Relaxed structures: KScSe2

In KScSe2, a fraction x of the Se atoms was replaced by Te. Every composition used one cell of 12 atoms with 6 of these sites, and the atoms and the lattice relaxed.

KScSe2 (R-3m), relaxed in rev-vdW-DF2 (Quantum ESPRESSO):
{"group": "R-3m", "cell": {"a": 3.973, "c": 22.555}, "sites": [["K", "3a", 0, 0, 0], ["Sc", "3b", 0, 0, 0.5], ["Se", "6c", 0, 0, 0.2326]]}

KScSe2 (started in R-3m), relaxed in TM (VASP):
{"group": "C2/m", "cell": {"a": 6.873, "b": 3.967, "c": 7.862, "beta": 106.98}, "sites": [["K", "2a", 0, 0, 0], ["Sc", "2d", 0, 0.5, 0.5], ["Se", "4i", 0.2327, 0, 0.6981]]}

K3Sc3TeSe5 (Cm), relaxed in PBEsol (our DFT code):
{"group": "Cm", "cell": {"a": 6.92, "b": 11.985, "c": 7.945, "beta": 106.93}, "sites": [["K", "2a", 0.0136, 0, 0.996], ["K", "4b", 0.4905, 0.1739, 0.9935], ["Sc", "2a", 0.4903, 0, 0.5059], ["Sc", "4b", 0.0079, 0.1725, 0.5062], ["Se", "2a", 0.2289, 0, 0.6965], ["Se", "4b", 0.2339, 0.3366, 0.6966], ["Se", "4b", 0.2698, 0.1669, 0.3102], ["Te", "2a", 0.2628, 0.5, 0.2889]]}

K3Sc3TeSe5 (Cm), relaxed in TM (VASP):
{"group": "Cm", "cell": {"a": 6.958, "b": 12.049, "c": 7.97, "beta": 106.94}, "sites": [["K", "2a", 0.4855, 0.5, 0.0037], ["K", "4b", 0.0103, 0.3258, 0.0063], ["Sc", "2a", 0.0082, 0.5, 0.4933], ["Sc", "4b", 0.4925, 0.3272, 0.4946], ["Se", "2a", 0.2703, 0.5, 0.3025], ["Se", "4b", 0.2306, 0.3332, 0.6914], ["Se", "4b", 0.2659, 0.1634, 0.3019], ["Te", "2a", 0.2375, 0, 0.7121]]}

K3Sc3TeSe5 (Cm), relaxed in HSE06 (our DFT code):
{"group": "Cm", "cell": {"a": 7.006, "b": 12.133, "c": 8.037, "beta": 106.93}, "sites": [["K", "2a", 0.4873, 0.5, 0.0044], ["K", "4b", 0.0091, 0.3264, 0.0063], ["Sc", "2a", 0.0096, 0.5, 0.4941], ["Sc", "4b", 0.4923, 0.3275, 0.4944], ["Se", "2a", 0.2714, 0.5, 0.3052], ["Se", "4b", 0.2294, 0.3332, 0.6876], ["Se", "4b", 0.2668, 0.1639, 0.3051], ["Te", "2a", 0.2367, 0, 0.7095]]}

KScTeSe (P1), relaxed in PBEsol (our DFT code):
12
Lattice="0.0013 -7.0998 -0.0029 -6.1346 -3.5487 0.0182 2.0702 -1.1868 -7.8054" pbc="T T T"
K 1.908 -1.28 -7.786
K -1.954 -8.229 -7.74
K 0.119 -4.705 -7.733
Te -2.048 -3.6 -5.531
Se -4.099 -7.079 -5.372
Se 0.038 -7.083 -5.388
Sc -4.077 -9.376 -3.947
Sc -2.03 -6.094 -3.939
Sc 0.014 -2.279 -3.949
Se -2.033 -8.326 -2.47
Te -4.039 -4.698 -2.294
Te -0.005 -4.719 -2.309

KScTeSe (P1), relaxed in rev-vdW-DF2 (Quantum ESPRESSO):
12
Lattice="0.0019 -7.1541 -0.003 -6.1819 -3.5754 0.0158 2.0833 -1.1962 -7.8201" pbc="T T T"
K -1.965 -8.291 -7.758
K 0.121 -4.737 -7.75
K 1.91 -1.295 -7.797
Te -2.066 -3.625 -5.553
Se -4.126 -7.136 -5.396
Se 0.035 -7.138 -5.409
Sc -4.108 -9.449 -3.956
Sc 0.011 -2.298 -3.956
Sc -2.047 -6.137 -3.946
Se -2.052 -8.386 -2.463
Te -0.002 -4.758 -2.305
Te -4.076 -4.733 -2.291

KScTeSe (P1), relaxed in TM (VASP):
12
Lattice="0.0022 -7.1397 -0.0046 -6.1659 -3.568 0.014 2.0767 -1.1956 -7.8227" pbc="T T T"
K -1.956 -8.274 -7.762
K 0.122 -4.727 -7.755
K 1.902 -1.294 -7.8
Te -2.062 -3.619 -5.557
Se -4.118 -7.123 -5.404
Se 0.036 -7.124 -5.413
Sc -4.093 -9.43 -3.956
Sc -2.047 -6.125 -3.957
Sc 0.004 -2.3 -3.952
Se -2.047 -8.369 -2.459
Te -0.004 -4.751 -2.307
Te -4.065 -4.724 -2.295

KScTeSe (P1), relaxed in HSE06 (our DFT code):
12
Lattice="0.0018 -7.1908 -0.0019 -6.2137 -3.5938 0.018 2.0958 -1.2011 -7.8963" pbc="T T T"
K 1.94 -1.292 -7.875
K -1.984 -8.335 -7.833
K 0.115 -4.768 -7.825
Te -2.073 -3.638 -5.586
Se -4.15 -7.173 -5.419
Se 0.035 -7.177 -5.434
Sc -4.128 -9.496 -3.986
Sc -2.057 -6.169 -3.985
Sc 0.012 -2.308 -3.991
Se -2.058 -8.425 -2.517
Te -4.094 -4.762 -2.335
Te -0.005 -4.78 -2.349

K3Sc3Te5Se (Cm), relaxed in PBEsol (our DFT code):
{"group": "Cm", "cell": {"a": 7.253, "b": 12.563, "c": 8.341, "beta": 106.91}, "sites": [["K", "2a", 0.1768, 0.5, 0.9984], ["K", "4b", 0.1584, 0.1609, 0.9933], ["Sc", "2a", 0.1546, 0, 0.5051], ["Sc", "4b", 0.1761, 0.3402, 0.5069], ["Se", "2a", 0.3956, 0.5, 0.6852], ["Te", "2a", 0.4291, 0, 0.301], ["Te", "4b", 0.4016, 0.1661, 0.7041], ["Te", "4b", 0.4358, 0.3294, 0.3009]]}

K3Sc3Te5Se (Cm), relaxed in TM (VASP):
{"group": "Cm", "cell": {"a": 7.291, "b": 12.631, "c": 8.355, "beta": 106.97}, "sites": [["K", "2a", 0.1546, 0.5, 0.002], ["K", "4b", 0.1753, 0.1602, 0.007], ["Sc", "2a", 0.1793, 0, 0.4959], ["Sc", "4b", 0.1577, 0.3399, 0.4928], ["Se", "2a", 0.4368, 0, 0.3123], ["Te", "2a", 0.4037, 0.5, 0.7003], ["Te", "4b", 0.3984, 0.1707, 0.7004], ["Te", "4b", 0.4314, 0.3341, 0.2946]]}

K3Sc3Te5Se (Cm), relaxed in HSE06 (our DFT code):
{"group": "Cm", "cell": {"a": 7.353, "b": 12.735, "c": 8.436, "beta": 106.94}, "sites": [["K", "2a", 0.1574, 0.5, 0.0017], ["K", "4b", 0.1742, 0.1613, 0.0061], ["Sc", "2a", 0.1784, 0, 0.4948], ["Sc", "4b", 0.1577, 0.34, 0.4938], ["Se", "2a", 0.4388, 0, 0.3174], ["Te", "2a", 0.4033, 0.5, 0.6971], ["Te", "4b", 0.397, 0.17, 0.6971], ["Te", "4b", 0.4322, 0.3337, 0.2975]]}

KScTe2 (started in R-3m), relaxed in TM (VASP):
{"group": "C2/m", "cell": {"a": 7.371, "b": 4.257, "c": 8.442, "beta": 106.94}, "sites": [["K", "2a", 0, 0, 0], ["Sc", "2d", 0, 0.5, 0.5], ["Te", "4i", 0.2337, 0, 0.7009]]}
